Relaxed structures: Fe2IrNi5

Hydrostatic pressure was applied to Fe2IrNi5. The atoms and the lattice relaxed at each pressure.

Fe2IrNi5 (I4/mmm), at 4 GPa, spin-polarized, relaxed in PBE (Quantum ESPRESSO):
{"group": "I4/mmm", "cell": {"a": 5.049, "c": 7.23}, "sites": [["Fe", "4c", 0, 0.5, 0], ["Ir", "2b", 0, 0, 0.5], ["Ni", "2a", 0, 0, 0], ["Ni", "8f", 0.25, 0.25, 0.25]]}

Fe2IrNi5 (I4/mmm), at 8 GPa, spin-polarized, relaxed in PBE (Quantum ESPRESSO):
{"group": "I4/mmm", "cell": {"a": 5.02, "c": 7.188}, "sites": [["Fe", "4c", 0, 0.5, 0], ["Ir", "2b", 0, 0, 0.5], ["Ni", "2a", 0, 0, 0], ["Ni", "8f", 0.25, 0.25, 0.25]]}

Fe2IrNi5 (I4/mmm), at 16 GPa, spin-polarized, relaxed in PBE (Quantum ESPRESSO):
{"group": "I4/mmm", "cell": {"a": 4.969, "c": 7.113}, "sites": [["Fe", "4c", 0, 0.5, 0], ["Ir", "2b", 0, 0, 0.5], ["Ni", "2a", 0, 0, 0], ["Ni", "8f", 0.25, 0.25, 0.25]]}
